Crystal record: Mn4Fe2Pt2PdNi (I4mm)

This crystal was built from Fe6Pt2PdNi (P4mm; itself made from Fe3Ni2 by substitution) by replacing 66.7% of the Fe by Mn in an ordered pattern.

How was it computed?
The DFT code relaxed the cell in PBEsol, with the DFT code's soft PAW datasets, plane waves to 420 eV, Gaussian smearing of 0.1 eV. A copy was also relaxed with the machine-learned potential PET-OMat-S and r2SCAN.

Computing times, on virtual CPUs of a shared Intel Xeon server
Method | k-points | One run
PBEsol | 8×8×8 | 4.7 min on 6 CPUs
r2SCAN | 8×8×8 | 2.7 min on 8 CPUs
PET-OMat-S | n/a | under 1 s on 1 CPU
One run is the wall time to compute the 20-atom cell from scratch, at fixed geometry with those k-points, plus any analysis of its bands, orbitals and charges, which differs between methods.

The formation energy's elemental references include antiferromagnetic fcc Mn. The spins were started parallel, and another order may lie lower.

Where are the atoms?
The crystal is tetragonal, I4mm (No. 107), with a = 3.944 Å, c = 33.172 Å. Its sites are Mn 2a (0, 0, 0.4594), 2a (0, 0, 0.9597), 2a (0, 0, 0.0443), 2a (0, 0, 0.1512), 2a (0, 0, 0.6517), 2a (0, 0, 0.7439), 2a (0, 0, 0.3517), 2a (0, 0, 0.8515); Fe 2a (0, 0, 0.5426), 2a (0, 0, 0.2428), 4b (0, 1/2, 0.0015); Ni 4b (0, 1/2, 0.1995); Pd 4b (0, 1/2, 0.2962); Pt 4b (0, 1/2, 0.0961), 4b (0, 1/2, 0.4072).

What does the calculation predict?
Property | Method and value
Formation energy (eV/atom) | PBEsol gives −0.040, PET-OMat-S gives −0.136, r2SCAN gives −0.331
Spin moment per atom (μB) | PBEsol gives 1.91, r2SCAN gives 2.37
Volume per atom (Å³) | PBEsol gives 12.90, PET-OMat-S gives 13.69, r2SCAN gives 13.91
Bulk modulus (GPa) | PET-OMat-S gives 129

It has no band gap in PBEsol, and the states at the Fermi level are mainly Mn d and Fe d.

What is known of its stability?
At 0 K, PET-OMat-S finds no imaginary vibration in a supercell of 80 atoms.